Crystal record: LiHgAs3O6 (R3)

This crystal was derived from CsCdN3O6 (R3) by replacing N by As, then replacing Cd by Hg, then replacing Cs by Li.

How was it computed?
We optimised the atoms and lattice with plane-wave PBEsol in VASP, keeping the symmetry. We then ran the hybrid HSE06@PBE (GPAW) and r2SCAN (GPAW) on the result. For comparison we relaxed it with the machine-learned potential MACE-MPA-0.

Computing times, on virtual CPUs of a shared AMD EPYC server
Method | k-points | One run
PBEsol (VASP) | 4×4×4 | not given
r2SCAN (GPAW) | 4×4×4 | 9.1 min on 4 CPUs
HSE06@PBE (GPAW) | 2×2×2 | 66 s on 2 CPUs
MACE-MPA-0 | n/a | under 1 s on 1 CPU
One run is the wall time to compute the 11-atom cell from scratch, at fixed geometry with those k-points, plus any analysis of its bands, orbitals and charges, which differs between methods.

An atom moved by 1.4 Å as the cell relaxed, so its bonds may not be those that it was built with. Spin-orbit coupling is left out of the properties listed below, though the crystal holds Hg.

Where are the atoms?
Trigonal, R3 (No. 146, hexagonal axes), with a = 9.492 Å, c = 8.013 Å
As 9b (0.3596, 0.1159, 0.202)
O 9b (0.0277, 0.3793, 0.047), 9b (0.2002, 0.1437, 0.163)
Hg 3a (0, 0, 0.915)
Li 3a (0, 0, 0.276)

What does the calculation predict?
Property | Method and value
Band gap (eV) | PBEsol gives 2.06, HSE06@PBE gives 3.39, r2SCAN gives 2.57
Formation energy (eV/atom) | PBEsol gives −1.160, MACE-MPA-0 gives −1.215
Volume per atom (Å³) | PBEsol gives 18.95, MACE-MPA-0 gives 19.71
Mean static permittivity | PBEsol gives 10.3
Bulk modulus (GPa) | PBEsol gives 23, MACE-MPA-0 gives 23
Harmonic-mean electron mass (m_e) | PBEsol gives 0.843
Harmonic-mean hole mass (m_e) | PBEsol gives 1.47

In PBEsol the gap is indirect; the valence edge is mainly O p; the conduction edge is mainly Hg s, O p and As s.

What is known of its stability?
At 0 K, PBEsol finds no imaginary vibration at the zone centre.